Cs2BiF6 (Fm-3m)

The starting structure is a calculated one from the Alexandria database (agm003485629).

Method
Structure relaxed by r2SCAN in our DFT code. Relaxed separately: PBEsol (our DFT code) and the machine-learned potential SevenNet-0.

Computing times, on virtual CPUs of a shared Intel Xeon server
Method | k-points | One run
r2SCAN (our DFT code) | 6×6×6 | 44 s on 1 CPU
r2SCAN (VASP) | 6×6×6 | not given
PBEsol (our DFT code) | 6×6×6 | 41 s on 1 CPU
r2SCAN+SOC (our DFT code) | 6×6×6 | 2 min on 1 CPU
mBEEF (VASP) | 6×6×6 | not given
HSE06 (our DFT code) | 6×6×6 | 1.7 min on 6 CPUs
SevenNet-0 | n/a | under 1 s on 1 CPU
One run is the wall time to compute the 9-atom cell from scratch, at fixed geometry with those k-points, plus any analysis of its bands, orbitals and charges, which differs between methods.

The density of states is a broadened average over interpolated bands, and can be 20% or more from the value at the Fermi level itself.

Structure
data_Cs2BiF6
_symmetry_space_group_name_H-M 'Fm-3m'
_symmetry_Int_Tables_number 225
_cell_length_a 9.315
_cell_length_b 9.315
_cell_length_c 9.315
_cell_angle_alpha 90
_cell_angle_beta 90
_cell_angle_gamma 90
loop_
_atom_site_label
_atom_site_fract_x
_atom_site_fract_y
_atom_site_fract_z
F1 0 0 0.2287
Cs1 0.25 0.25 0.25
Bi1 0 0 0

Properties
Property | r2SCAN | PBEsol | SevenNet-0
Formation energy (eV/atom) | −2.602 | −2.437 | −2.470
Volume per atom (Å³) | 22.45 | 22.40 | 24.80
Bulk modulus (GPa) | n/a | 12 | 9
Density of states at E_F (states/eV per atom) | 0.55 | 0.54 | n/a
Shear modulus (GPa) | n/a | 4 | 3
Debye temperature from elasticity (K) | n/a | 110 | 101
Highest phonon at Γ (cm⁻¹) | n/a | 466 | 444

It has no band gap in r2SCAN, and the states at the Fermi level are mainly F p and Bi s. It has none in HSE06 either.

Stability
At 0 K, PBEsol finds it unstable, with imaginary vibration at the zone centre (down to 28i cm⁻¹).